Relaxed structures: CsTlZn2Sb2

In CsTlZn2Sb2, every Zn atom was replaced by Mg, Cd or Hg. Each began in the structure of CsTlZn2Sb2, and the atoms and the lattice relaxed within its symmetry.

CsTlMg2Sb2 (P-3m1), relaxed in r2SCAN (VASP):
{"group": "P-3m1", "cell": {"a": 5.034, "c": 9.242}, "sites": [["Cs", "1a", 0, 0, 0], ["Mg", "2d", "1/3", "2/3", 0.3718], ["Sb", "2d", "1/3", "2/3", 0.7053], ["Tl", "1b", 0, 0, 0.5]]}

CsTlCd2Sb2 (P-3m1), relaxed in r2SCAN (VASP) (doubtful: it relaxed to a cell whose proportions differ from the given one's by over 8%):
{"group": "P-3m1", "cell": {"a": 4.871, "c": 10.475}, "sites": [["Cd", "2d", "1/3", "2/3", 0.304], ["Cs", "1a", 0, 0, 0], ["Sb", "2d", "1/3", "2/3", 0.7252], ["Tl", "1b", 0, 0, 0.5]]}

CsTlHg2Sb2 (P-3m1), relaxed in r2SCAN (VASP):
{"group": "P-3m1", "cell": {"a": 4.874, "c": 10.616}, "sites": [["Cs", "1a", 0, 0, 0], ["Hg", "2d", "1/3", "2/3", 0.2876], ["Sb", "2d", "1/3", "2/3", 0.7256], ["Tl", "1b", 0, 0, 0.5]]}

CsTlCd2Sb2 (P-3m1), held on the lattice of CsTlZn2Sb2, relaxed in PBEsol (VASP):
{"group": "P-3m1", "cell": {"a": 4.527, "c": 10.583}, "sites": [["Cd", "2d", "1/3", "2/3", 0.3182], ["Cs", "1a", 0, 0, 0], ["Sb", "2d", "1/3", "2/3", 0.7406], ["Tl", "1b", 0, 0, 0.5]]}

CsTlCd2Sb2 (P-3m1), held on the lattice of CsTlZn2Sb2, relaxed in r2SCAN (VASP):
{"group": "P-3m1", "cell": {"a": 4.54, "c": 11.064}, "sites": [["Cd", "2d", "1/3", "2/3", 0.3112], ["Cs", "1a", 0, 0, 0], ["Sb", "2d", "1/3", "2/3", 0.7412], ["Tl", "1b", 0, 0, 0.5]]}
